Relaxed structures: HfSe2

In HfSe2, every Hf atom was replaced by Ti, V or Zr. Each began in the structure of HfSe2, and the atoms and the lattice relaxed within its symmetry.

HfSe2 (Pnma), relaxed in PBEsol:
{"group": "Pnma", "cell": {"a": 7.192, "b": 3.862, "c": 8.613}, "sites": [["Hf", "4c", 0.2425, 0.25, 0.8798], ["Se", "4c", 0.025, 0.75, 0.6528], ["Se", "4c", 0.138, 0.75, 0.0814]]}

TiSe2 (Pnma), relaxed in PBEsol:
{"group": "Pnma", "cell": {"a": 7.069, "b": 3.574, "c": 8.418}, "sites": [["Se", "4c", 0.0297, 0.75, 0.6494], ["Se", "4c", 0.1318, 0.75, 0.089], ["Ti", "4c", 0.2439, 0.25, 0.8861]]}

TiSe2 (Pnma), relaxed in r2SCAN (doubtful: it relaxed to a cell whose proportions differ from the given one's by over 8%):
{"group": "Pnma", "cell": {"a": 6.906, "b": 3.864, "c": 8.662}, "sites": [["Se", "4c", 0.0096, 0.75, 0.6466], ["Se", "4c", 0.133, 0.75, 0.0945], ["Ti", "4c", 0.2453, 0.75, 0.4029]]}

TiSe2 (Pnma), relaxed in HSE06 (doubtful: it relaxed to a cell whose proportions differ from the given one's by over 8%):
{"group": "Pnma", "cell": {"a": 6.879, "b": 3.812, "c": 8.601}, "sites": [["Se", "4c", 0.012, 0.75, 0.6466], ["Se", "4c", 0.1332, 0.75, 0.0944], ["Ti", "4c", 0.2458, 0.75, 0.4027]]}

VSe2 (Pnma), spin-polarized, unstable to distortion according to a learned potential, relaxed in PBEsol:
{"group": "Pnma", "cell": {"a": 6.889, "b": 3.446, "c": 8.711}, "sites": [["Se", "4c", 0.0134, 0.75, 0.6413], ["Se", "4c", 0.1263, 0.75, 0.1016], ["V", "4c", 0.2466, 0.75, 0.4118]]}

ZrSe2 (Pnma), relaxed in PBEsol:
{"group": "Pnma", "cell": {"a": 7.269, "b": 3.834, "c": 8.655}, "sites": [["Se", "4c", 0.0294, 0.75, 0.6533], ["Se", "4c", 0.137, 0.75, 0.0794], ["Zr", "4c", 0.239, 0.25, 0.875]]}

ZrSe2 (Pnma), relaxed in r2SCAN:
{"group": "Pnma", "cell": {"a": 7.206, "b": 4.061, "c": 8.677}, "sites": [["Se", "4c", 0.0219, 0.75, 0.6539], ["Se", "4c", 0.1386, 0.75, 0.0799], ["Zr", "4c", 0.2456, 0.25, 0.8839]]}

ZrSe2 (Pnma), relaxed in HSE06:
{"group": "Pnma", "cell": {"a": 7.194, "b": 4.004, "c": 8.638}, "sites": [["Se", "4c", 0.0241, 0.75, 0.6537], ["Se", "4c", 0.1384, 0.75, 0.0793], ["Zr", "4c", 0.2441, 0.25, 0.8817]]}

VSe2 (Pnma), held on the lattice of HfSe2, spin-polarized, relaxed in PBEsol:
{"group": "Pnma", "cell": {"a": 7.192, "b": 3.86, "c": 8.612}, "sites": [["Se", "4c", 0.0113, 0.25, 0.3659], ["Se", "4c", 0.1277, 0.75, 0.1039], ["V", "4c", 0.2396, 0.75, 0.4194]]}

VSe2 (Pnma), held on the lattice of HfSe2, spin-polarized, relaxed in r2SCAN (doubtful):
{"group": "Pnma", "cell": {"a": 7.128, "b": 4.057, "c": 8.695}, "sites": [["Se", "4c", 0.0407, 0.25, 0.3785], ["Se", "4c", 0.1108, 0.75, 0.1278], ["V", "4c", 0.2479, 0.75, 0.4388]]}

VSe2 (Pnma), held on the lattice of HfSe2, spin-polarized, relaxed in HSE06 (doubtful):
{"group": "Pnma", "cell": {"a": 7.144, "b": 4.01, "c": 8.654}, "sites": [["Se", "4c", 0.0372, 0.25, 0.379], ["Se", "4c", 0.1124, 0.75, 0.1312], ["V", "4c", 0.2489, 0.25, 0.9416]]}
